Relaxed structures: Sc2Ni2In

Films of Sc2Ni2In with (100) faces were cut to different thicknesses. Each has the bulk's composition, and bare surfaces. Indices refer to the conventional cell of the ordered crystal (P4/mbm). The in-plane lattice was held at the bulk's, and all atoms relaxed.

Sc2Ni2In (P4/mbm), relaxed in r2SCAN (VASP):
{"group": "P4/mbm", "cell": {"a": 7.132, "c": 3.332}, "sites": [["In", "2a", 0, 0, 0], ["Ni", "4g", 0.1227, 0.3773, 0], ["Sc", "4h", 0.171, 0.671, 0.5]]}

Sc2Ni2In (P4/mbm), relaxed in PBEsol (VASP):
{"group": "P4/mbm", "cell": {"a": 7.066, "c": 3.307}, "sites": [["In", "2a", 0, 0, 0], ["Ni", "4g", 0.1233, 0.3767, 0], ["Sc", "4h", 0.1708, 0.6708, 0.5]]}

The (100) surface of Sc2Ni2In (P4/mbm), 3.5 Å film, relaxed in r2SCAN (VASP):
5
Lattice="7.1326 0 0 0 3.3333 0 0 0 15.4131" pbc="T T F"
Sc 6.198 1.667 6.512
Ni 1.083 0 7.094
In 3.566 0 7.707
Ni 6.049 0 8.32
Sc 0.934 1.667 8.901

The (100) surface of Sc2Ni2In (P4/mbm), 3.5 Å film, relaxed in PBEsol (VASP):
5
Lattice="7.0657 0 0 0 3.3073 0 0 0 15.4131" pbc="T T F"
Sc 6.13 1.654 6.518
Ni 1.067 0 7.097
In 3.533 0 7.707
Ni 5.998 0 8.316
Sc 0.935 1.654 8.895

The (100) surface of Sc2Ni2In (P4/mbm), 7.1 Å film, relaxed in r2SCAN (VASP):
10
Lattice="7.1326 0 0 0 3.3333 0 0 0 18.946" pbc="T T F"
Sc 6.056 1.667 6.643
Ni 0.944 0 6.906
In 3.516 0 7.649
Ni 6.159 0 8.522
Sc 1.156 1.667 8.912
Sc 4.723 1.667 10.034
Ni 2.593 0 10.424
In 7.082 0 11.297
Ni 4.51 0 12.04
Sc 2.489 1.667 12.303

The (100) surface of Sc2Ni2In (P4/mbm), 7.1 Å film, relaxed in PBEsol (VASP):
10
Lattice="7.0657 0 0 0 3.3073 0 0 0 18.946" pbc="T T F"
Sc 6.006 1.654 6.655
Ni 0.936 0 6.934
In 3.481 0 7.668
Ni 6.098 0 8.526
Sc 1.142 1.654 8.923
Sc 4.675 1.654 10.023
Ni 2.565 0 10.42
In 7.014 0 11.278
Ni 4.469 0 12.012
Sc 2.473 1.654 12.291

The (100) surface of Sc2Ni2In (P4/mbm), 10.6 Å film, relaxed in r2SCAN (VASP):
15
Lattice="7.1326 0 0 0 3.3333 0 0 0 22.4788" pbc="T T F"
Sc 6.17 1.667 6.61
Ni 1.039 0 6.915
In 3.611 0 7.631
Ni 6.218 0 8.485
Sc 1.203 1.667 8.933
Sc 4.798 1.667 10.071
Ni 2.715 0 10.313
In 0 0 11.239
Ni 4.418 0 12.166
Sc 2.335 1.667 12.408
Sc 5.93 1.667 13.546
Ni 0.915 0 13.994
In 3.522 0 14.848
Ni 6.094 0 15.564
Sc 0.963 1.667 15.869

The (100) surface of Sc2Ni2In (P4/mbm), 10.6 Å film, relaxed in PBEsol (VASP):
15
Lattice="7.0657 0 0 0 3.3073 0 0 0 22.4788" pbc="T T F"
Sc 6.109 1.654 6.638
Ni 1.025 0 6.947
In 3.572 0 7.667
Ni 6.157 0 8.506
Sc 1.191 1.654 8.949
Sc 4.753 1.654 10.076
Ni 2.684 0 10.326
In 0 0 11.239
Ni 4.382 0 12.152
Sc 2.313 1.654 12.402
Sc 5.874 1.654 13.53
Ni 0.909 0 13.973
In 3.493 0 14.812
Ni 6.041 0 15.531
Sc 0.957 1.654 15.841
